Computed properties of HfNb5Pd2 (Immm)

This crystal was derived from Nb3Pd (Cmmm) by replacing 16.7% of the Nb by Hf in an ordered pattern.

How was it computed?
Our DFT code relaxed the cell in r2SCAN, with our DFT code's soft PAW datasets, plane waves to 500 eV, Gaussian smearing of 0.1 eV. A copy was also relaxed with the hybrid HSE12 (our DFT code) and PBEsol (our DFT code).

Computing times, on virtual CPUs of a shared AMD EPYC server
Method | k-points | One run
r2SCAN (our DFT code) | 11×11×11 | 2.1 min on 2 CPUs
PBEsol (our DFT code) | 11×11×11 | 2.5 min on 1 CPU
SCAN+rVV10 (VASP) | 11×11×11 | not given
HSE12 (our DFT code) | 9×9×9 | 66 s on 16 CPUs
One run is the wall time to compute the 8-atom cell from scratch, at fixed geometry with those k-points, plus any analysis of its bands, orbitals and charges, which differs between methods.

HSE12 tends to make a metal's bands too wide and its moments too large, so a GGA is often nearer to measurement. HSE12 is a refit of the screened hybrid HSE06, with more exact exchange. The density of states is a broadened average over interpolated bands, and can be 20% or more from the value at the Fermi level itself.

Where are the atoms?
Orthorhombic, Immm (No. 71), with a = 3.530 Å, b = 4.411 Å, c = 18.019 Å
Hf 2a (0, 0, 0)
Nb 2c (0, 0, 1/2), 4j (1/2, 0, 0.1349), 4j (0, 1/2, 0.1295)
Pd 4i (0, 0, 0.2511)

What does the calculation predict?
Formation energy (eV/atom): r2SCAN gives −0.125, PBEsol gives −0.132
Volume per atom (Å³): r2SCAN gives 17.54, HSE12 gives 17.44, PBEsol gives 17.08
Bulk modulus (GPa): PBEsol gives 180
Density of states within 0.4 eV of E_F (states/eV per atom): r2SCAN gives 0.98, HSE12 gives 0.74, PBEsol gives 1.01
Shear modulus (GPa): PBEsol gives 51
Debye temperature from elasticity (K): PBEsol gives 289

It has no band gap in r2SCAN, and the states at the Fermi level are mainly Nb d. It has none in HSE12 either. The machine-learned potential SevenNet-l3i5 has no result, as it relaxes the crystal to another structure.

What is known of its stability?
At 0 K, r2SCAN finds no imaginary vibration at the zone centre.